Computed properties of ZnMn3Te4 (P-3m1)

ZnMn3Te4 was built from CdMn3Te4 (P-3m1; itself made from MnTe by substitution) by replacing Cd by Zn.

GPAW relaxed the cell in PBE, with GPAW's PBE PAW data sets, plane waves to 650 eV, Gaussian smearing of 0.1 eV. A copy was also relaxed with the machine-learned potential PET-OMat-S and PBEsol (VASP).

Computing times, on virtual CPUs of a shared server
Method | k-points | One run
PBE (GPAW) | 10×10×3 | 2.6 min on 8 CPUs
PBEsol (VASP) | 10×10×3 | not given
PET-OMat-S | n/a | under 1 s on 1 CPU
One run is the wall time to compute the 8-atom cell from scratch, at fixed geometry with those k-points, plus any analysis of its bands, orbitals and charges, which differs between methods.

The formation energy's elemental references include antiferromagnetic fcc Mn. The spins were started parallel, and another order may lie lower.

Formation energy (eV/atom): PBE gives −0.064, PET-OMat-S gives −0.125, PBEsol gives −0.034
Spin moment per atom (μB): PBE gives 1.52, PBEsol gives 1.36
Volume per atom (Å³): PBE gives 23.08, PET-OMat-S gives 23.52, PBEsol gives 21.32
Bulk modulus (GPa): PET-OMat-S gives 39

It has no band gap in PBE, and the states at the Fermi level are mainly Mn d and Te p.

At 0 K, PET-OMat-S finds no imaginary vibration in a supercell of 32 atoms.

The crystal is trigonal (P-3m1). Its primitive cell in JSON:
{"lattice_angstrom": [[2.1065, 3.6486, 0.0], [2.1065, -3.6486, 0.0], [0.0, 0.0, -12.0137]], "species": ["Mn", "Mn", "Mn", "Zn", "Te", "Te", "Te", "Te"], "fractional": [[0.0, 0.0, 0.2544], [0.0, 0.0, 0.5], [0.0, 0.0, 0.7456], [0.0, 0.0, 0.0], [0.3333, 0.6667, 0.1328], [0.6667, 0.3333, 0.3806], [0.3333, 0.6667, 0.6194], [0.6667, 0.3333, 0.8672]]}